Relaxed structures: Bi2FeAlO6

In Bi2FeAlO6, every Al atom was replaced by Sc or Ti. Each began in the structure of Bi2FeAlO6, and the atoms and the lattice relaxed within its symmetry.

Bi2FeAlO6 (P4/mmm), spin-polarized, unstable to distortion according to a learned potential, relaxed in PBEsol (GPAW) (doubtful):
{"group": "P4/mmm", "cell": {"a": 5.347, "c": 3.743}, "sites": [["Al", "1d", 0.5, 0.5, 0.5], ["Bi", "2f", 0, 0.5, 0], ["Fe", "1b", 0, 0, 0.5], ["O", "1a", 0, 0, 0], ["O", "1c", 0.5, 0.5, 0], ["O", "4k", 0.2503, 0.2503, 0.5]]}

Bi2FeScO6 (P4/mmm), spin-polarized, unstable to distortion according to a learned potential, relaxed in r2SCAN (VASP):
{"group": "P4/mmm", "cell": {"a": 5.478, "c": 4.016}, "sites": [["Bi", "2f", 0, 0.5, 0], ["Fe", "1b", 0, 0, 0.5], ["O", "1a", 0, 0, 0], ["O", "1c", 0.5, 0.5, 0], ["O", "4k", 0.2381, 0.2381, 0.5], ["Sc", "1d", 0.5, 0.5, 0.5]]}

Bi2FeScO6 (P4/mmm), spin-polarized, unstable to distortion according to a learned potential, relaxed in PBEsol (GPAW):
{"group": "P4/mmm", "cell": {"a": 5.469, "c": 3.966}, "sites": [["Bi", "2f", 0, 0.5, 0], ["Fe", "1b", 0, 0, 0.5], ["O", "1a", 0, 0, 0], ["O", "1c", 0.5, 0.5, 0], ["O", "4k", 0.238, 0.238, 0.5], ["Sc", "1d", 0.5, 0.5, 0.5]]}

Bi2FeScO6 (P4/mmm), held on the lattice of Bi2FeAlO6, spin-polarized, relaxed in r2SCAN (VASP):
{"group": "P4/mmm", "cell": {"a": 5.336, "c": 3.819}, "sites": [["Bi", "2f", 0, 0.5, 0], ["Fe", "1d", 0.5, 0.5, 0.5], ["O", "1a", 0, 0, 0], ["O", "1c", 0.5, 0.5, 0], ["O", "4k", 0.2613, 0.2613, 0.5], ["Sc", "1b", 0, 0, 0.5]]}

Bi2FeScO6 (P4/mmm), held on the lattice of Bi2FeAlO6, spin-polarized, relaxed in PBEsol (GPAW):
{"group": "P4/mmm", "cell": {"a": 5.347, "c": 3.743}, "sites": [["Bi", "2f", 0, 0.5, 0], ["Fe", "1d", 0.5, 0.5, 0.5], ["O", "1a", 0, 0, 0], ["O", "1c", 0.5, 0.5, 0], ["O", "4k", 0.2612, 0.2612, 0.5], ["Sc", "1b", 0, 0, 0.5]]}
